Relaxed structures: BiGaO3

In BiGaO3, every Ga atom was replaced by Al or In. Each began in the structure of BiGaO3, and the atoms and the lattice relaxed within its symmetry.

BiAlO3 (Cm), relaxed in PBEsol (Quantum ESPRESSO):
{"group": "Cm", "cell": {"a": 5.153, "b": 5.142, "c": 4.405, "beta": 91.22}, "sites": [["Al", "2a", 0.0692, 0.5, 0.4634], ["Bi", "2a", 0.0463, 0, 0.0225], ["O", "2a", 0.0829, 0.5, 0.8697], ["O", "4b", 0.3209, 0.2511, 0.3578]]}

BiInO3 (Cm), unstable to distortion according to a learned potential, relaxed in PBEsol (Quantum ESPRESSO):
{"group": "Cm", "cell": {"a": 5.579, "b": 5.503, "c": 5.199, "beta": 94.7}, "sites": [["Bi", "2a", 0.4969, 0.5, 0.0608], ["In", "2a", 0.0766, 0.5, 0.486], ["O", "2a", 0.1181, 0.5, 0.8783], ["O", "4b", 0.3243, 0.2551, 0.3231]]}
